Crystal record: TmAgTe2 (R-3m)

TmAgTe2 was derived from TmTlTe2 (R-3m) by replacing Tl by Ag.

PBEsol: plane-wave DFT (our DFT code), gave the structure
HSE06: hybrid DFT (our DFT code), at the PBEsol geometry

Computing times, on virtual CPUs of a shared AMD EPYC server
Method | k-points | One run
PBEsol (our DFT code) | 10×10×10 | 1.8 min on 2 CPUs
HSE06 (our DFT code) | 8×8×8 | 15 min on 12 CPUs
HSEsol (our DFT code) | 6×6×6 | 9.4 min on 6 CPUs
One run is the wall time to compute the 4-atom cell from scratch, at fixed geometry with those k-points, plus any analysis of its bands, orbitals and charges, which differs between methods.

A machine-learned potential finds that this structure, once disturbed, distorts and gains at least 67 meV per atom. PBEsol: Without U the 4f levels lie too near the Fermi level. HSE06: An open 4f shell can settle in one of several states, which need not be the lowest. HSE06 tends to make a metal's bands too wide and its moments too large, so a GGA is often nearer to measurement. The density of states is a broadened average over interpolated bands, and can be 20% or more from the value at the Fermi level itself. Bulk TmAgTe2 was computed with parallel spins. At its relaxed geometry under PBEsol, the lower of two antiparallel starts ends within 15 meV per magnetic atom, so the true order is left open.

Property | PBEsol | HSE06
Formation energy (eV/atom) | −0.733 | n/a
Spin moment per atom (μB) | 0.40 | 0.41
Volume per atom (Å³) | 27.29 | n/a
Density of states at E_F (states/eV per atom) | 2.52 | 1.18

It has no band gap in PBEsol, and the states at the Fermi level are mainly Tm f. It has none in HSE06 either. The machine-learned potential MACE-MPA-0 disagrees on the volume per atom, giving 29.27 Å³. r2SCAN-L in the program VASP has no result, as it failed a test of convergence.

A sample of this composition has been made, with a cell that fits P-421m (Pöhls et al., 2018).

At 0 K, the machine-learned potential MACE-MPA-0 finds a vibration that is very soft or unstable.

Trigonal, R-3m (No. 166, hexagonal axes), with a = 4.360 Å, c = 19.888 Å
Te 6c (0, 0, 0.2537)
Tm 3b (0, 0, 1/2)
Ag 3a (0, 0, 0)